Relaxed structures: Fe4GaAl5

Films of Fe4GaAl5 with (110) faces were cut to different thicknesses. Each has the bulk's composition, and bare surfaces. Indices refer to the conventional cell of the ordered crystal (P4/mmm). The in-plane lattice was held at the bulk's, and all atoms relaxed.

The (110) surface of Fe4GaAl5 (P4/mmm), 4.1 Å film, spin-polarized, relaxed in PBEsol:
20
Lattice="14.4053 0 0 0 4.1221 0 0 0 15.061" pbc="T T F"
Al 4.524 0 6.06
Al 7.203 0 6.113
Al 9.881 0 6.06
Ga 0 2.061 6.082
Al 1.634 0 6.434
Al 12.771 0 6.434
Fe 3.31 2.061 6.81
Fe 5.852 2.061 6.756
Fe 8.554 2.061 6.756
Fe 11.095 2.061 6.81
Fe 3.31 0 8.251
Fe 5.852 0 8.305
Fe 8.554 0 8.305
Fe 11.095 0 8.251
Al 1.634 2.061 8.628
Al 12.771 2.061 8.628
Al 7.203 2.061 8.949
Ga 0 0 8.979
Al 4.524 2.061 9.001
Al 9.881 2.061 9.001

The (110) surface of Fe4GaAl5 (P4/mmm), 6.2 Å film, spin-polarized, relaxed in PBEsol:
30
Lattice="14.4053 0 0 0 4.1221 0 0 0 17.1221" pbc="T T F"
Ga 0 2.061 6.053
Al 1.624 0 6.339
Al 12.781 0 6.339
Al 4.29 0 6.517
Al 7.203 0 6.509
Al 10.115 0 6.517
Fe 2.896 2.061 6.498
Fe 11.51 2.061 6.498
Fe 5.724 2.061 6.668
Fe 8.681 2.061 6.668
Ga 0 0 8.561
Fe 2.731 0 8.561
Fe 5.726 0 8.561
Fe 8.679 0 8.561
Fe 11.675 0 8.561
Al 1.537 2.061 8.561
Al 4.179 2.061 8.561
Al 7.203 2.061 8.561
Al 10.227 2.061 8.561
Al 12.869 2.061 8.561
Fe 5.724 2.061 10.454
Fe 8.681 2.061 10.454
Al 4.29 0 10.605
Al 7.203 0 10.613
Al 10.115 0 10.605
Fe 2.896 2.061 10.625
Fe 11.51 2.061 10.625
Al 1.624 0 10.783
Al 12.781 0 10.783
Ga 0 2.061 11.069

The (110) surface of Fe4GaAl5 (P4/mmm), 8.2 Å film, spin-polarized, relaxed in PBEsol:
40
Lattice="14.4053 0 0 0 4.1221 0 0 0 19.1831" pbc="T T F"
Ga 0 2.061 6.08
Al 1.726 0 6.292
Al 12.68 0 6.292
Al 4.38 0 6.429
Al 7.203 0 6.405
Al 10.025 0 6.429
Fe 3.058 2.061 6.538
Fe 11.347 2.061 6.538
Fe 5.77 2.061 6.746
Fe 8.635 2.061 6.746
Ga 0 0 8.419
Fe 2.831 0 8.512
Fe 5.766 0 8.453
Fe 8.64 0 8.453
Fe 11.574 0 8.512
Al 1.623 2.061 8.52
Al 12.783 2.061 8.52
Al 4.302 2.061 8.694
Al 7.203 2.061 8.731
Al 10.103 2.061 8.694
Al 4.302 0 10.489
Al 7.203 0 10.453
Al 10.103 0 10.489
Al 1.623 0 10.663
Al 12.783 0 10.663
Fe 2.831 2.061 10.671
Fe 5.766 2.061 10.73
Fe 8.64 2.061 10.73
Fe 11.574 2.061 10.671
Ga 0 2.061 10.764
Fe 5.77 0 12.437
Fe 8.635 0 12.437
Fe 3.058 0 12.645
Fe 11.347 0 12.645
Al 4.38 2.061 12.754
Al 7.203 2.061 12.778
Al 10.025 2.061 12.754
Al 1.726 2.061 12.891
Al 12.68 2.061 12.891
Ga 0 0 13.103
